Ba2Sr2HfZr3O12 (P4mm)

Ba2Sr2HfZr3O12 was modelled from BaSrHf2O6 (Cm; itself made from BaTiO3 by substitution) by replacing 75% of the Hf by Zr in an ordered pattern.

Method
The geometry is from PBEsol (VASP, 520 eV cutoff) under symmetry constraints. Single-point runs followed with the hybrid HSE06@PBE (GPAW). Values from the machine-learned potential MACE-MPA-0+D3(BJ) follow a separate relaxation.

Computing times, on virtual CPUs of a shared server
Method | k-points | One run
PBEsol (VASP) | 4×4×3 | not given
HSE06@PBE (GPAW) | 2×2×2 | 4.5 min on 6 CPUs
MACE-MPA-0+D3(BJ) | n/a | under 1 s on 1 CPU
One run is the wall time to compute the 20-atom cell from scratch, at fixed geometry with those k-points, plus any analysis of its bands, orbitals and charges, which differs between methods.

A machine-learned potential finds that this structure, once disturbed, distorts and gains at least 10 meV per atom.

Structure
data_Ba2Sr2HfZr3O12
_symmetry_space_group_name_H-M 'P4mm'
_symmetry_Int_Tables_number 99
_cell_length_a 5.873
_cell_length_b 5.873
_cell_length_c 8.305
_cell_angle_alpha 90
_cell_angle_beta 90
_cell_angle_gamma 90
loop_
_atom_site_label
_atom_site_fract_x
_atom_site_fract_y
_atom_site_fract_z
O1 0.25 0.25 0.2538
O2 0.5 0.5 0.4974
O3 0 0 0.4983
O4 0.2487 0.2487 0.7404
O5 0.5 0.5 0.9968
O6 0 0 0.9954
Sr1 0 0.5 0.498
Ba1 0 0.5 0.9966
Zr1 0.5 0.5 0.2503
Zr2 0 0 0.2505
Zr3 0.5 0.5 0.7439
Hf1 0 0 0.7439

Stability
At 0 K, MACE-MPA-0+D3(BJ) finds it unstable, with imaginary vibration at the zone centre (down to 140i cm⁻¹).

Properties
Property | Method and value
Band gap (eV) | PBEsol gives 3.26, HSE06@PBE gives 5.19
Formation energy (eV/atom) | PBEsol gives −3.405, MACE-MPA-0+D3(BJ) gives −3.492
Volume per atom (Å³) | PBEsol gives 14.32, MACE-MPA-0+D3(BJ) gives 14.71
Harmonic-mean electron mass (m_e) | PBEsol gives 0.478

In PBEsol the gap is direct in this ordered cell; the valence edge is mainly O p; the conduction edge is mainly Zr d.